Relaxed structures: Bi4Ge3O12

In Bi4Ge3O12, one Ge atom in 6 was replaced by Si or In. All runs used one cell of 38 atoms, in which the atoms and the lattice relaxed.

Bi4Ge3O12 (I-43d), relaxed in r2SCAN:
{"group": "I-43d", "cell": {"a": 10.541}, "sites": [["Bi", "16c", 0.0864, 0.4136, 0.5864], ["Ge", "12b", 0, 0.25, 0.875], ["O", "48e", 0.0383, 0.3763, 0.1803]]}

Bi4Ge3O12 (I-43d), relaxed in HISS:
{"group": "I-43d", "cell": {"a": 10.543}, "sites": [["Bi", "16c", 0.0895, 0.4105, 0.5895], ["Ge", "12b", 0, 0.25, 0.875], ["O", "48e", 0.0369, 0.3783, 0.1823]]}

Si substituting for Ge in Bi4Ge3O12 (I-43d), 1 in 6, relaxed in r2SCAN:
{"group": "I-4", "cell": {"a": 10.506, "c": 10.513}, "sites": [["Bi", "8g", 0.0847, 0.6653, 0.4595], ["Bi", "8g", 0.0848, 0.8382, 0.785], ["Ge", "2d", 0, 0.5, 0.75], ["Ge", "8g", 0.1251, 0.7487, 0.1229], ["O", "8g", 0.0363, 0.6256, 0.0536], ["O", "8g", 0.0402, 0.874, 0.1925], ["O", "8g", 0.0626, 0.8854, 0.5849], ["O", "8g", 0.0657, 0.6265, 0.6625], ["O", "8g", 0.1754, 0.2884, 0.2548], ["O", "8g", 0.1841, 0.2134, 0.0012], ["Si", "2b", 0, 0, 0.5]]}

Si substituting for Ge in Bi4Ge3O12 (I-43d), 1 in 6, relaxed in PBEsol:
{"group": "I-4", "cell": {"a": 10.463, "c": 10.476}, "sites": [["Bi", "8g", 0.0828, 0.6669, 0.4585], ["Bi", "8g", 0.0843, 0.837, 0.7867], ["Ge", "2d", 0, 0.5, 0.75], ["Ge", "8g", 0.125, 0.7481, 0.1226], ["O", "8g", 0.0374, 0.624, 0.0498], ["O", "8g", 0.0421, 0.8756, 0.1943], ["O", "8g", 0.0642, 0.8837, 0.5839], ["O", "8g", 0.0683, 0.6284, 0.6642], ["O", "8g", 0.1713, 0.2907, 0.2536], ["O", "8g", 0.1827, 0.2124, 0.0033], ["Si", "2b", 0, 0, 0.5]]}

Si substituting for Ge in Bi4Ge3O12 (I-43d), 1 in 6, relaxed in r2SCAN+D3(BJ)-ATM:
{"group": "I-4", "cell": {"a": 10.459, "c": 10.468}, "sites": [["Bi", "8g", 0.0835, 0.6665, 0.4585], ["Bi", "8g", 0.0839, 0.837, 0.7862], ["Ge", "2d", 0, 0.5, 0.75], ["Ge", "8g", 0.1251, 0.7485, 0.1228], ["O", "8g", 0.0362, 0.6251, 0.0529], ["O", "8g", 0.0403, 0.8745, 0.1927], ["O", "8g", 0.0627, 0.8848, 0.585], ["O", "8g", 0.0661, 0.6271, 0.6626], ["O", "8g", 0.1746, 0.2886, 0.2544], ["O", "8g", 0.184, 0.2136, 0.0018], ["Si", "2b", 0, 0, 0.5]]}

Si substituting for Ge in Bi4Ge3O12 (I-43d), 1 in 6, relaxed in HSE06:
{"group": "I-4", "cell": {"a": 10.566, "c": 10.572}, "sites": [["Bi", "8g", 0.0878, 0.8415, 0.7816], ["Bi", "8g", 0.0881, 0.6619, 0.4626], ["Ge", "2d", 0, 0.5, 0.75], ["Ge", "8g", 0.1252, 0.7489, 0.1231], ["O", "8g", 0.0364, 0.6267, 0.055], ["O", "8g", 0.0401, 0.873, 0.1919], ["O", "8g", 0.0631, 0.8869, 0.5847], ["O", "8g", 0.0647, 0.6253, 0.6623], ["O", "8g", 0.177, 0.288, 0.2557], ["O", "8g", 0.1843, 0.2133, 0.9999], ["Si", "2b", 0, 0, 0.5]]}

Si substituting for Ge in Bi4Ge3O12 (I-43d), 1 in 6, relaxed in HISS:
{"group": "I-4", "cell": {"a": 10.51, "c": 10.51}, "sites": [["Bi", "8g", 0.0876, 0.8413, 0.7818], ["Bi", "8g", 0.0881, 0.6619, 0.4624], ["Ge", "2d", 0, 0.5, 0.75], ["Ge", "8g", 0.1252, 0.7491, 0.1232], ["O", "8g", 0.0354, 0.6274, 0.0563], ["O", "8g", 0.0387, 0.8722, 0.1912], ["O", "8g", 0.0623, 0.8871, 0.5856], ["O", "8g", 0.0645, 0.6241, 0.6611], ["O", "8g", 0.1785, 0.2866, 0.2562], ["O", "8g", 0.1849, 0.2142, 0.9991], ["Si", "2b", 0, 0, 0.5]]}

In substituting for Ge in Bi4Ge3O12 (I-43d), 1 in 6, spin-polarized, relaxed in r2SCAN:
{"group": "I-4", "cell": {"a": 10.642, "c": 10.505}, "sites": [["Bi", "8g", 0.0885, 0.8307, 0.788], ["Bi", "8g", 0.0949, 0.662, 0.4669], ["Ge", "2d", 0, 0.5, 0.75], ["Ge", "8g", 0.1227, 0.755, 0.1323], ["In", "2b", 0, 0, 0.5], ["O", "8g", 0.0316, 0.8721, 0.2068], ["O", "8g", 0.0435, 0.6269, 0.0643], ["O", "8g", 0.0851, 0.6125, 0.666], ["O", "8g", 0.0883, 0.8528, 0.5852], ["O", "8g", 0.169, 0.2048, 0.9916], ["O", "8g", 0.1976, 0.2883, 0.2384]]}

In substituting for Ge in Bi4Ge3O12 (I-43d), 1 in 6, spin-polarized, relaxed in PBEsol:
{"group": "I-4", "cell": {"a": 10.587, "c": 10.458}, "sites": [["Bi", "8g", 0.086, 0.8297, 0.7889], ["Bi", "8g", 0.0941, 0.6625, 0.4653], ["Ge", "2d", 0, 0.5, 0.75], ["Ge", "8g", 0.1233, 0.7554, 0.1321], ["In", "2b", 0, 0, 0.5], ["O", "8g", 0.0332, 0.8742, 0.2094], ["O", "8g", 0.0458, 0.6245, 0.0631], ["O", "8g", 0.0894, 0.613, 0.6676], ["O", "8g", 0.0923, 0.8526, 0.5834], ["O", "8g", 0.1651, 0.2026, 0.9937], ["O", "8g", 0.1966, 0.2889, 0.2363]]}

In substituting for Ge in Bi4Ge3O12 (I-43d), 1 in 6, spin-polarized, relaxed in r2SCAN+D3(BJ)-ATM:
{"group": "I-4", "cell": {"a": 10.595, "c": 10.449}, "sites": [["Bi", "8g", 0.0872, 0.8298, 0.7888], ["Bi", "8g", 0.094, 0.6628, 0.4656], ["Ge", "2d", 0, 0.5, 0.75], ["Ge", "8g", 0.1229, 0.7554, 0.1322], ["In", "2b", 0, 0, 0.5], ["O", "8g", 0.0316, 0.8726, 0.2077], ["O", "8g", 0.044, 0.6263, 0.0643], ["O", "8g", 0.0858, 0.6128, 0.6659], ["O", "8g", 0.0904, 0.8529, 0.5846], ["O", "8g", 0.1675, 0.2044, 0.9923], ["O", "8g", 0.1982, 0.288, 0.2377]]}

In substituting for Ge in Bi4Ge3O12 (I-43d), 1 in 6, spin-polarized, relaxed in HISS:
{"group": "I-4", "cell": {"a": 10.623, "c": 10.538}, "sites": [["Bi", "8g", 0.092, 0.8332, 0.7863], ["Bi", "8g", 0.0967, 0.66, 0.471], ["Ge", "2d", 0, 0.5, 0.75], ["Ge", "8g", 0.1224, 0.7533, 0.132], ["In", "2b", 0, 0, 0.5], ["O", "8g", 0.0304, 0.8697, 0.2028], ["O", "8g", 0.0415, 0.6279, 0.0637], ["O", "8g", 0.0792, 0.8519, 0.5885], ["O", "8g", 0.0831, 0.6109, 0.6648], ["O", "8g", 0.1745, 0.2074, 0.99], ["O", "8g", 0.1954, 0.2883, 0.2417]]}
